Relaxed structures: YAl5N6

In YAl5N6, one Al atom in 15 (site 2 of 5) was replaced by Ge or Pb. All runs used one cell of 36 atoms, in which the atoms and the lattice relaxed.

Ge substituting for Al (site 2 of 5) in YAl5N6 (P3m1), 1 in 15, spin-polarized, relaxed in PBEsol (VASP):
{"group": "P31m", "cell": {"a": 5.531, "c": 15.79}, "sites": [["Al", "1a", 0, 0, 0.1482], ["Al", "1a", 0, 0, 0.8343], ["Al", "2b", "1/3", "2/3", 0.1463], ["Al", "2b", "1/3", "2/3", 0.5199], ["Al", "2b", "1/3", "2/3", 0.8347], ["Al", "3c", 0, 0.3326, 0.9909], ["Al", "3c", 0, 0.3382, 0.6781], ["Ge", "1a", 0, 0, 0.5228], ["N", "1a", 0, 0, 0.2679], ["N", "1a", 0, 0, 0.6438], ["N", "1a", 0, 0, 0.954], ["N", "2b", "1/3", "2/3", 0.2643], ["N", "2b", "1/3", "2/3", 0.6414], ["N", "2b", "1/3", "2/3", 0.9545], ["N", "3c", 0, 0.3259, 0.4867], ["N", "3c", 0, 0.3321, 0.1107], ["N", "3c", 0, 0.3335, 0.798], ["Y", "3c", 0, 0.3371, 0.3312]]}

Pb substituting for Al (site 2 of 5) in YAl5N6 (P3m1), 1 in 15, spin-polarized, relaxed in PBEsol (VASP):
{"group": "P31m", "cell": {"a": 5.622, "c": 15.652}, "sites": [["Al", "1a", 0, 0, 0.1475], ["Al", "1a", 0, 0, 0.8354], ["Al", "2b", "1/3", "2/3", 0.1467], ["Al", "2b", "1/3", "2/3", 0.5221], ["Al", "2b", "1/3", "2/3", 0.8357], ["Al", "3c", 0, 0.333, 0.9915], ["Al", "3c", 0, 0.3371, 0.6797], ["N", "1a", 0, 0, 0.2674], ["N", "1a", 0, 0, 0.6477], ["N", "1a", 0, 0, 0.9566], ["N", "2b", "1/3", "2/3", 0.2665], ["N", "2b", "1/3", "2/3", 0.6448], ["N", "2b", "1/3", "2/3", 0.9569], ["N", "3c", 0, 0.3331, 0.1126], ["N", "3c", 0, 0.3335, 0.801], ["N", "3c", 0, 0.4065, 0.4774], ["Pb", "1a", 0, 0, 0.5037], ["Y", "3c", 0, 0.3356, 0.3299]]}
